Relaxed structures: AgIn4

One point defect at a time was put into AgIn4: Ag vacancy; In vacancy (next to 4 Ag and 8 In); C interstitial. The perfect cell has 25 atoms. Its lattice was held, and the atoms relaxed.

AgIn4 (I4/mmm), relaxed in r2SCAN (VASP):
{"group": "I4/mmm", "cell": {"a": 3.302, "c": 21.91}, "sites": [["Ag", "2a", 0, 0, 0], ["In", "4e", 0, 0, 0.1947], ["In", "4e", 0, 0, 0.4135]]}

AgIn4 (I4/mmm), relaxed in PBEsol (VASP):
{"group": "I4/mmm", "cell": {"a": 3.277, "c": 21.583}, "sites": [["Ag", "2a", 0, 0, 0], ["In", "4e", 0, 0, 0.1944], ["In", "4e", 0, 0, 0.414]]}

A neutral Ag vacancy in AgIn4 (I4/mmm), 25-atom cell, relaxed in r2SCAN (VASP):
{"group": "I4/m", "cell": {"a": 7.384, "c": 21.91}, "sites": [["Ag", "8h", 0.0987, 0.7221, 0.5], ["In", "4e", 0, 0, 0.1938], ["In", "4e", 0, 0, 0.4067], ["In", "16i", 0.0875, 0.7069, 0.0809], ["In", "16i", 0.0978, 0.6956, 0.3062]]}

A neutral Ag vacancy in AgIn4 (I4/mmm), 25-atom cell, relaxed in PBEsol (VASP):
{"group": "I4/m", "cell": {"a": 7.328, "c": 21.583}, "sites": [["Ag", "8h", 0.0968, 0.7211, 0.5], ["In", "4e", 0, 0, 0.1947], ["In", "4e", 0, 0, 0.4073], ["In", "16i", 0.0882, 0.7074, 0.0807], ["In", "16i", 0.0988, 0.6954, 0.3066]]}

A neutral In vacancy (next to 4 Ag and 8 In) in AgIn4 (I4/mmm), 25-atom cell, relaxed in r2SCAN (VASP):
{"group": "I4", "cell": {"a": 7.384, "c": 21.91}, "sites": [["Ag", "2a", 0, 0, 0.4037], ["Ag", "8c", 0.0973, 0.7294, 0.9032], ["In", "2a", 0, 0, 0.2077], ["In", "2a", 0, 0, 0.5912], ["In", "2a", 0, 0, 0.809], ["In", "8c", 0.0922, 0.6962, 0.3179], ["In", "8c", 0.0975, 0.7061, 0.0902], ["In", "8c", 0.1018, 0.6973, 0.7043], ["In", "8c", 0.1068, 0.6927, 0.4849]]}

A neutral In vacancy (next to 4 Ag and 8 In) in AgIn4 (I4/mmm), 25-atom cell, relaxed in PBEsol (VASP):
{"group": "I4", "cell": {"a": 7.328, "c": 21.583}, "sites": [["Ag", "2a", 0, 0, 0.4033], ["Ag", "8c", 0.0971, 0.7293, 0.9032], ["In", "2a", 0, 0, 0.2078], ["In", "2a", 0, 0, 0.5911], ["In", "2a", 0, 0, 0.8092], ["In", "8c", 0.092, 0.6958, 0.3184], ["In", "8c", 0.0979, 0.7058, 0.0904], ["In", "8c", 0.1021, 0.6976, 0.7044], ["In", "8c", 0.1052, 0.6929, 0.4842]]}

A neutral C interstitial in AgIn4 (I4/mmm), 25-atom cell, relaxed in r2SCAN (VASP):
{"group": "I4", "cell": {"a": 7.384, "c": 21.91}, "sites": [["Ag", "2a", 0, 0, 0.3997], ["Ag", "8c", 0.0993, 0.6917, 0.9019], ["C", "2a", 0, 0, 0.0825], ["In", "2a", 0, 0, 0.2045], ["In", "2a", 0, 0, 0.5977], ["In", "2a", 0, 0, 0.8144], ["In", "2a", 0, 0, 0.978], ["In", "8c", 0.1009, 0.6978, 0.3144], ["In", "8c", 0.1012, 0.705, 0.4874], ["In", "8c", 0.1027, 0.6939, 0.0949], ["In", "8c", 0.1054, 0.6977, 0.7062]]}

A neutral C interstitial in AgIn4 (I4/mmm), 25-atom cell, relaxed in PBEsol (VASP):
{"group": "I4", "cell": {"a": 7.328, "c": 21.583}, "sites": [["Ag", "2a", 0, 0, 0.4004], ["Ag", "8c", 0.1002, 0.6905, 0.9015], ["C", "2a", 0, 0, 0.0834], ["In", "2a", 0, 0, 0.2044], ["In", "2a", 0, 0, 0.5969], ["In", "2a", 0, 0, 0.8157], ["In", "2a", 0, 0, 0.9776], ["In", "8c", 0.1015, 0.699, 0.3146], ["In", "8c", 0.103, 0.7034, 0.4872], ["In", "8c", 0.1032, 0.693, 0.0949], ["In", "8c", 0.104, 0.6982, 0.7062]]}
